Relaxed structures: Mn3Fe3PtNi

One point defect at a time was put into Mn3Fe3PtNi: Pt-on-Fe antisite (next to 6 Fe, 2 Mn, 2 Ni and 2 Pt); Fe-on-Ni antisite. The perfect cell has 32 atoms. Its lattice was held, and the atoms relaxed.

A neutral Fe-on-Ni antisite in Mn3Fe3PtNi (P4mm), 32-atom cell, spin-polarized, relaxed in PBEsol (doubtful):
{"group": "I4mm", "cell": {"a": 7.079, "c": 14.228}, "sites": [["Fe", "2a", 0, 0, 0.9993], ["Fe", "8c", 0.2498, 0.2498, 0.2467], ["Fe", "8d", 0, 0.2482, 0.8811], ["Fe", "8d", 0, 0.2508, 0.3807], ["Mn", "8c", 0.2492, 0.2492, 0.0044], ["Mn", "8d", 0, 0.2462, 0.1192], ["Mn", "8d", 0, 0.2504, 0.6189], ["Ni", "2a", 0, 0, 0.5007], ["Ni", "4b", 0, 0.5, 0.0011], ["Pt", "2a", 0, 0, 0.2486], ["Pt", "2a", 0, 0, 0.7482], ["Pt", "4b", 0, 0.5, 0.2485]]}
